Crystal record: Ti3Nb2C4 (C2/m)

The starting structure is a calculated one from the Alexandria database (agm005687896).

r2SCAN: meta-GGA DFT (our DFT code), gave the structure
HSE06: hybrid DFT (our DFT code), at the r2SCAN geometry
PBEsol: plane-wave DFT (our DFT code), relaxed for itself
PET-OMat-S: machine-learned potential, relaxed for itself

Computing times, on virtual CPUs of a shared AMD EPYC server
Method | k-points | One run
r2SCAN (our DFT code) | 10×10×10 | 2.4 min on 1 CPU
r2SCAN (VASP) | 10×10×10 | not given
PBEsol (our DFT code) | 10×10×10 | 2.4 min on 1 CPU
r2SCAN+SOC (our DFT code) | 10×10×10 | 2.2 min on 4 CPUs
HSE06 (our DFT code) | 10×10×10 | 1.7 min on 12 CPUs
HISS (our DFT code) | 10×10×10 | 82 s on 12 CPUs
PET-OMat-S | n/a | under 1 s on 1 CPU
One run is the wall time to compute the 9-atom cell from scratch, at fixed geometry with those k-points, plus any analysis of its bands, orbitals and charges, which differs between methods.

The formation energy's elemental references include diamond-cubic C. HSE06 tends to make a metal's bands too wide and its moments too large, so a GGA is often nearer to measurement. The density of states is a broadened average over interpolated bands, and can be 20% or more from the value at the Fermi level itself.

{"space_group": "C2/m (No. 12)", "abc_angstrom": [10.223, 3.111, 7.549], "angles": [90, 119.15, 90], "sites": [["C", "4i", 0.1999, 0, 0.2977], ["C", "4i", 0.398, 0, 0.1003], ["Ti", "2a", 0, 0, 0], ["Ti", "4i", 0.7931, 0, 0.1867], ["Nb", "4i", 0.6036, 0, 0.3886]]}

Property | r2SCAN | HSE06 | PBEsol | PET-OMat-S
Formation energy (eV/atom) | −0.917 | n/a | −0.833 | −0.768
Volume per atom (Å³) | 11.65 | n/a | 11.38 | 11.75
Bulk modulus (GPa) | n/a | n/a | 228 | 206
Density of states at E_F (states/eV per atom) | 0.33 | 0.26 | 0.35 | n/a
Shear modulus (GPa) | n/a | n/a | 148 | 130
Debye temperature from elasticity (K) | n/a | n/a | 721 | 681
Highest phonon at Γ (cm⁻¹) | n/a | n/a | 707 | 683

It has no band gap in r2SCAN, and the states at the Fermi level are mainly Nb d and Ti d. It has none in HSE06 or HISS either.

At 0 K, PBEsol finds no imaginary vibration at the zone centre.